Relaxed structures: CrPt5As

In CrPt5As, every Pt atom was replaced by Cu, Pd, Ir or Au. Each began in the structure of CrPt5As, and the atoms and the lattice relaxed within its symmetry.

CrPt5As (P4/mmm), spin-polarized, relaxed in OFR2 (VASP):
{"group": "P4/mmm", "cell": {"a": 3.908, "c": 7.14}, "sites": [["As", "1d", 0.5, 0.5, 0.5], ["Cr", "1a", 0, 0, 0], ["Pt", "1c", 0.5, 0.5, 0], ["Pt", "4i", 0, 0.5, 0.2726]]}

CrAu5As (P4/mmm), spin-polarized, not the ground state, relaxed in OFR2 (VASP):
{"group": "P4/mmm", "cell": {"a": 4.076, "c": 7.621}, "sites": [["As", "1d", 0.5, 0.5, 0.5], ["Au", "1c", 0.5, 0.5, 0], ["Au", "4i", 0, 0.5, 0.2619], ["Cr", "1a", 0, 0, 0]]}

CrIr5As (P4/mmm), held on the lattice of CrPt5As, spin-polarized, relaxed in PBEsol (VASP):
{"group": "P4/mmm", "cell": {"a": 3.901, "c": 7.105}, "sites": [["As", "1d", 0.5, 0.5, 0.5], ["Cr", "1a", 0, 0, 0], ["Ir", "1c", 0.5, 0.5, 0], ["Ir", "4i", 0, 0.5, 0.2562]]}
